Orthorhombic Ca2TaNO3 from first principles

Ca2TaNO3 was built from Sr2TaNO3 (Cmcm) by replacing Sr by Ca.

Method
Structure relaxed by HSE06 in our DFT code. Also run on that structure: SCAN (VASP). Relaxed separately: r2SCAN (our DFT code) and the machine-learned potential SevenNet-0.

Computing times, on virtual CPUs of a shared AMD EPYC server
Method | k-points | One run
HSE06 (our DFT code) | 5×5×5 | 46 s on 4 CPUs
r2SCAN (our DFT code) | 5×5×5 | 58 s on 1 CPU
SCAN (VASP) | 5×5×5 | not given
OFR2 (VASP) | 5×5×5 | not given
DD-r2SCANH (our DFT code) | 3×3×3 | 90 s on 1 CPU
G0W0@r2SCAN (VASP) | 2×2×2 | not given
evGW0@PBEsol (VASP) | 2×2×2 | not given
SevenNet-0 | n/a | under 1 s on 1 CPU
One run is the wall time to compute the 14-atom cell from scratch, at fixed geometry with those k-points, plus any analysis of its bands, orbitals and charges, which differs between methods. One run of DD-r2SCANH (our DFT code) leaves out the run for its permittivity.

A machine-learned potential finds that this structure, once disturbed, distorts and gains at least 32 meV per atom.

Structure
The crystal is orthorhombic, Cmcm (No. 63), with a = 11.566 Å, b = 5.792 Å, c = 5.686 Å. Its sites are N 4b (0, 1/2, 0); O 4a (0, 0, 0), 8g (0.1689, 0.202, 1/4); Ca 8g (0.3559, 0.295, 1/4); Ta 4c (0, 0.271, 1/4). Ca has 6 O at 2.23 to 2.86 Å; Ta has 2 N at 1.95 and 4 O at 1.99 to 2.12 Å.

Properties
Band gap (eV): HSE06 gives 2.03, r2SCAN gives 1.41, SCAN gives 1.37
Formation energy (eV/atom): HSE06 gives −2.613, r2SCAN gives −2.797, SevenNet-0 gives −2.583
Volume per atom (Å³): HSE06 gives 13.60, r2SCAN gives 13.61, SevenNet-0 gives 13.94
Bulk modulus (GPa): SevenNet-0 gives 124
Harmonic-mean electron mass (m_e): r2SCAN gives 0.312
Shear modulus (GPa): SevenNet-0 gives 66
Debye temperature from elasticity (K): SevenNet-0 gives 478

In HSE06 the gap is direct. The self-consistent evGW0@PBEsol in the program VASP gives a band gap of 2.17 eV. The hybrid DD-r2SCANH in our DFT code disagrees on the band gap, giving 2.65 eV.

Stability
At 0 K, HSE06 finds it unstable, with imaginary vibration at the zone centre (down to 160i cm⁻¹).